Relaxed structures: BaScCuTe3

In BaScCuTe3, one Te atom in 18 (next to 3 Sc) was replaced by Se, Br or Sb. All runs used one cell of 36 atoms, in which the atoms and the lattice relaxed.

BaScCuTe3 (P21/m), relaxed in r2SCAN+D3(BJ):
{"group": "P2_1/m", "cell": {"a": 9.037, "b": 4.299, "c": 9.697, "beta": 106.37}, "sites": [["Ba", "2e", 0.3012, 0.25, 0.248], ["Cu", "2e", 0.4273, 0.25, 0.9192], ["Sc", "2e", 0.1757, 0.75, 0.6543], ["Te", "2e", 0.045, 0.75, 0.3396], ["Te", "2e", 0.2712, 0.75, 0.9639], ["Te", "2e", 0.3889, 0.25, 0.6352]]}

Se substituting for Te (next to 3 Sc) in BaScCuTe3 (P21/m), 1 in 18, relaxed in r2SCAN:
36
Lattice="9.06 -4.3101 0.3599 -3.1283 4.3106 9.2418 -9.0625 -8.6253 -0.359" pbc="T T T"
Te -2.589 -9.702 0.235
Te -2.593 -5.402 0.262
Cu -4.144 -7.547 0.559
Te 6.471 -5.379 0.586
Cu 4.925 -7.547 0.928
Cu 4.929 -3.232 0.949
Ba -7.097 -5.391 2.06
Ba 1.968 -5.394 2.403
Ba 1.965 -1.072 2.418
Sc -2.666 -9.705 3.133
Sc -2.663 -1.075 3.119
Te -4.647 -7.54 3.224
Te -0.652 -7.544 3.167
Sc -2.641 -5.389 3.212
Te -4.643 -3.24 3.227
Te -0.645 -3.238 3.163
Te -0.648 1.08 3.176
Te 4.408 -3.234 3.588
Te -7.558 -5.344 5.674
Se -2.409 -5.389 5.964
Te 1.542 -5.409 6.034
Te 1.51 -1.107 6.033
Te -2.476 -9.691 6.074
Sc -0.54 -7.446 6.114
Sc -0.524 -3.336 6.108
Te -2.461 -1.089 6.066
Sc -0.431 1.08 6.129
Ba -5.045 -7.506 6.802
Ba -4.998 -3.277 6.839
Ba 3.979 -3.239 7.218
Cu -8.082 -5.387 8.295
Cu -8.077 -1.087 8.299
Te -9.653 -3.229 8.646
Cu 0.977 -1.077 8.653
Te -0.582 -3.245 9
Te -0.564 1.082 9.013

Se substituting for Te (next to 3 Sc) in BaScCuTe3 (P21/m), 1 in 18, relaxed in PBEsol (doubtful: it relaxed to a cell whose proportions differ from the given one's by over 8%):
36
Lattice="8.8722 -4.244 0.3429 -3.0749 4.2446 9.096 -8.8748 -8.4936 -0.342" pbc="T T T"
Te -2.517 -9.556 0.242
Te -2.524 -5.321 0.269
Cu -4.059 -7.437 0.589
Te 6.361 -5.293 0.571
Cu 4.829 -7.425 0.942
Cu 4.827 -3.183 0.965
Ba -6.958 -5.309 2.015
Ba 1.918 -5.312 2.344
Ba 1.916 -1.056 2.358
Sc -2.635 -9.559 3.101
Te -0.645 -7.431 3.091
Te -0.637 -3.187 3.088
Sc -2.632 -1.058 3.085
Te -0.64 1.064 3.102
Te -4.594 -7.426 3.203
Sc -2.608 -5.306 3.181
Te -4.591 -3.189 3.206
Te 4.271 -3.185 3.558
Te -7.373 -5.252 5.561
Se -2.373 -5.306 5.897
Te 1.55 -5.329 5.905
Te 1.511 -1.097 5.905
Te -2.428 -9.545 6.003
Sc -0.521 -7.328 6
Sc -0.498 -3.29 5.996
Te -2.408 -1.069 5.99
Sc -0.406 1.066 6.015
Ba -4.947 -7.389 6.71
Ba -4.89 -3.227 6.755
Ba 3.899 -3.192 7.117
Cu -7.931 -5.308 8.139
Cu -7.929 -1.071 8.137
Te -9.488 -3.184 8.511
Cu 0.943 -1.057 8.482
Te -0.6 -3.192 8.85
Te -0.588 1.065 8.861

Br substituting for Te (next to 3 Sc) in BaScCuTe3 (P21/m), 1 in 18, relaxed in r2SCAN:
36
Lattice="9.0662 -4.3247 0.3605 -3.1325 4.3213 9.2621 -9.0588 -8.6341 -0.3603" pbc="T T T"
Te -2.574 -9.698 0.228
Te -2.583 -5.401 0.208
Cu -4.137 -7.54 0.585
Te 6.473 -5.417 0.592
Cu 4.924 -7.581 0.939
Cu 4.946 -3.241 0.942
Ba -7.118 -5.393 2.072
Ba 1.974 -5.398 2.44
Ba 1.955 -1.087 2.431
Sc -2.672 -5.402 3.034
Sc -2.655 -9.719 3.137
Sc -2.663 -1.075 3.133
Te -4.652 -7.542 3.23
Te -0.654 -7.536 3.223
Te -4.65 -3.257 3.227
Te -0.656 -3.26 3.223
Te -0.648 1.08 3.185
Te 4.413 -3.238 3.58
Te -7.502 -5.423 5.689
Br -2.479 -5.398 6.009
Te 1.56 -1.049 6.049
Te -2.477 -9.705 6.091
Te 1.496 -5.405 6.054
Te -2.486 -1.096 6.092
Sc -0.482 1.079 6.141
Sc -0.382 -7.656 6.152
Sc -0.386 -3.14 6.151
Ba -5.083 -3.242 6.817
Ba -5.048 -7.548 6.87
Ba 3.983 -3.241 7.181
Cu -8.076 -5.381 8.312
Cu -8.103 -1.075 8.318
Te -9.647 -3.229 8.66
Cu 0.979 -1.094 8.669
Te -0.587 -3.248 9.02
Te -0.554 1.081 9.034

Br substituting for Te (next to 3 Sc) in BaScCuTe3 (P21/m), 1 in 18, relaxed in PBEsol (doubtful: it relaxed to a cell whose proportions differ from the given one's by over 8%):
36
Lattice="8.8739 -4.2563 0.3367 -3.0847 4.2527 9.1182 -8.8663 -8.4969 -0.3365" pbc="T T T"
Te -2.505 -9.545 0.24
Te -2.504 -5.318 0.218
Cu -4.047 -7.419 0.619
Te 6.357 -5.33 0.575
Cu 4.826 -7.464 0.95
Cu 4.842 -3.192 0.953
Ba -6.98 -5.307 2.034
Ba 1.918 -5.313 2.374
Ba 1.899 -1.07 2.37
Sc -2.642 -5.316 3.014
Sc -2.628 -9.564 3.107
Te -0.646 -7.419 3.15
Te -0.648 -3.207 3.15
Sc -2.634 -1.057 3.101
Te -0.644 1.063 3.114
Te -4.604 -7.424 3.218
Te -4.599 -3.203 3.213
Te 4.271 -3.187 3.545
Te -7.319 -5.332 5.58
Br -2.41 -5.313 5.916
Te 1.504 -5.322 5.921
Te 1.554 -1.034 5.918
Te -2.434 -9.553 6.019
Sc -0.378 -7.516 6.043
Sc -0.375 -3.109 6.042
Te -2.44 -1.078 6.018
Sc -0.458 1.062 6.03
Ba -4.974 -3.197 6.74
Ba -4.947 -7.424 6.786
Ba 3.894 -3.19 7.081
Cu -7.932 -5.294 8.155
Cu -7.952 -1.059 8.163
Te -9.486 -3.177 8.536
Cu 0.935 -1.074 8.489
Te -0.614 -3.195 8.87
Te -0.586 1.065 8.882

Sb substituting for Te (next to 3 Sc) in BaScCuTe3 (P21/m), 1 in 18, relaxed in r2SCAN:
36
Lattice="9.1662 -4.31 0.3523 -3.1726 4.3099 9.245 -9.1672 -8.622 -0.3517" pbc="T T T"
Te -2.65 -9.7 0.237
Te -2.634 -5.39 0.254
Cu -4.176 -7.542 0.576
Te 6.528 -5.386 0.584
Cu 4.997 -7.545 0.93
Cu 4.987 -3.234 0.934
Ba -7.165 -5.389 2.087
Ba 1.991 -5.393 2.434
Ba 1.996 -1.072 2.435
Sc -2.692 -9.702 3.143
Te -0.66 -7.552 3.125
Te -0.657 -3.226 3.124
Sc -2.688 -1.075 3.143
Te -0.664 1.079 3.142
Te -4.685 -7.544 3.217
Sc -2.661 -5.387 3.227
Te -4.683 -3.23 3.216
Te 4.473 -3.235 3.575
Te -7.659 -5.382 5.675
Te 1.536 -5.391 6.03
Te 1.512 -1.085 6.026
Te -2.507 -9.709 6.084
Sc -0.529 -7.489 6.077
Sb -2.515 -5.389 6.141
Sc -0.527 -3.291 6.076
Te -2.503 -1.07 6.082
Sc -0.467 1.078 6.096
Ba -5.142 -7.532 6.798
Ba -5.138 -3.244 6.814
Ba 3.998 -3.235 7.171
Cu -8.182 -5.392 8.309
Cu -8.153 -1.079 8.327
Te -9.708 -3.222 8.656
Cu 0.99 -1.075 8.661
Te -0.537 -3.243 9.009
Te -0.551 1.076 9.01

Sb substituting for Te (next to 3 Sc) in BaScCuTe3 (P21/m), 1 in 18, relaxed in PBEsol (doubtful: it relaxed to a cell whose proportions differ from the given one's by over 8%):
36
Lattice="8.9804 -4.2428 0.3289 -3.1259 4.2426 9.0861 -8.9808 -8.4864 -0.3284" pbc="T T T"
Te -2.57 -9.547 0.239
Te -2.559 -5.305 0.268
Cu -4.094 -7.428 0.609
Te 6.415 -5.302 0.567
Cu 4.89 -7.424 0.938
Cu 4.888 -3.181 0.95
Ba -7.024 -5.304 2.037
Ba 1.945 -5.31 2.363
Ba 1.95 -1.053 2.36
Te -0.651 -7.435 3.041
Te -0.648 -3.174 3.04
Sc -2.66 -9.553 3.101
Sc -2.657 -1.056 3.103
Te -0.655 1.062 3.062
Te -4.627 -7.423 3.199
Sc -2.625 -5.303 3.186
Te -4.627 -3.183 3.2
Te 4.338 -3.183 3.537
Te -7.478 -5.295 5.557
Te 1.531 -5.304 5.892
Te 1.506 -1.072 5.885
Te -2.467 -9.553 6.005
Sc -0.504 -7.38 5.953
Sc -0.503 -3.23 5.954
Te -2.463 -1.057 6.004
Sc -0.454 1.061 5.979
Sb -2.475 -5.304 6.072
Ba -5.054 -7.419 6.71
Ba -5.05 -3.187 6.729
Ba 3.913 -3.186 7.064
Cu -8.036 -5.305 8.14
Cu -8.004 -1.06 8.157
Te -9.557 -3.167 8.507
Cu 0.947 -1.062 8.468
Te -0.575 -3.196 8.837
Te -0.58 1.058 8.845

Sb substituting for Te (next to 3 Sc) in BaScCuTe3 (P21/m), 1 in 18, relaxed in r2SCAN+D3(BJ):
36
Lattice="9.0666 -4.2836 0.3387 -3.1493 4.2837 9.179 -9.0672 -8.5684 -0.3385" pbc="T T T"
Te -2.603 -9.64 0.244
Te -2.587 -5.356 0.264
Cu -4.133 -7.496 0.589
Te 6.474 -5.353 0.578
Cu 4.94 -7.498 0.929
Cu 4.932 -3.214 0.935
Ba -7.105 -5.356 2.063
Ba 1.951 -5.36 2.396
Ba 1.956 -1.065 2.396
Sc -2.68 -9.643 3.13
Te -0.659 -7.506 3.088
Te -0.655 -3.206 3.087
Sc -2.677 -1.068 3.13
Te -0.663 1.072 3.106
Te -4.661 -7.497 3.212
Sc -2.648 -5.354 3.213
Te -4.66 -3.211 3.212
Te 4.395 -3.215 3.557
Te -7.558 -5.347 5.627
Sc -0.513 -7.445 6.022
Te 1.538 -5.357 5.969
Sc -0.511 -3.267 6.022
Te 1.514 -1.079 5.964
Sc -0.456 1.072 6.043
Te -2.484 -9.647 6.053
Sb -2.491 -5.355 6.112
Te -2.48 -1.064 6.052
Ba -5.081 -7.486 6.77
Ba -5.076 -3.222 6.786
Ba 3.966 -3.215 7.129
Cu -8.105 -5.357 8.242
Cu -8.074 -1.071 8.261
Te -9.634 -3.201 8.594
Cu 0.967 -1.069 8.581
Te -0.563 -3.224 8.933
Te -0.576 1.069 8.935
